Computed properties of In4Al4Bi3As5 (Imm2)

This crystal was built from InAlSb2 (P-4m2) by replacing Sb by Bi, then replacing 62.5% of the Bi by As in an ordered pattern.

VASP relaxed the cell in PBE, with PBE PAW potentials (Al, As, In_d, Bi_d), a 450 eV cutoff, Gaussian smearing of 0.02 eV. That geometry also served for r2SCAN (GPAW). A copy was also relaxed with the machine-learned potential PET-OMAD-S+D3(BJ).

Computing times, on virtual CPUs of a shared server
Method | k-points | One run
PBE (VASP) | 4×4×4 | not given
r2SCAN (GPAW) | 4×4×4 | 33 min on 8 CPUs
HSE06+D3(BJ) (VASP) | 2×2×2 | not given
PET-OMAD-S+D3(BJ) | n/a | under 1 s on 1 CPU
One run is the wall time to compute the 16-atom cell from scratch, at fixed geometry with those k-points, plus any analysis of its bands, orbitals and charges, which differs between methods.

Spin-orbit coupling is left out of the properties listed below, though the crystal holds Bi.

The crystal is orthorhombic (Imm2). Its primitive cell in POSCAR format:
In4Al4Bi3As5
1.0
-4.4124 -4.3421 6.244
4.4124 -4.3421 -6.244
4.4124 -4.3421 6.244
Al In As Bi
4 4 5 3
Direct
0.001 0.9873 0.0117
0.015 0.4956 0.4894
0.499 0.9873 0.5136
0.485 0.4956 0.0193
0.4911 0.9967 0.9944
0.5029 0.5167 0.4862
0.9971 0.0109 0.4862
0.0089 0.5146 0.9944
0.2515 0.1356 0.1145
0.2485 0.634 0.6159
0.7501 0.1356 0.6159
0.7499 0.634 0.1145
0.25 0.6147 0.1353
0.25 0.1158 0.6342
0.75 0.6123 0.6377
0.75 0.1131 0.1369

Method | Band gap (eV) | Formation energy (eV/atom) | Volume per atom (Å³) | Bulk modulus (GPa)
PBE | 0.00 | −0.150 | 29.91 | n/a
PET-OMAD-S+D3(BJ) | n/a | −0.036 | 27.66 | 53
r2SCAN | 0.13 | n/a | n/a | n/a

It has no band gap in PBE.

At 0 K, PET-OMAD-S+D3(BJ) finds no imaginary vibration at the zone centre. Its PBE energy of mixing from InAlBi2 and InAlAs2 in the P-4m2 structure is +52 meV/atom.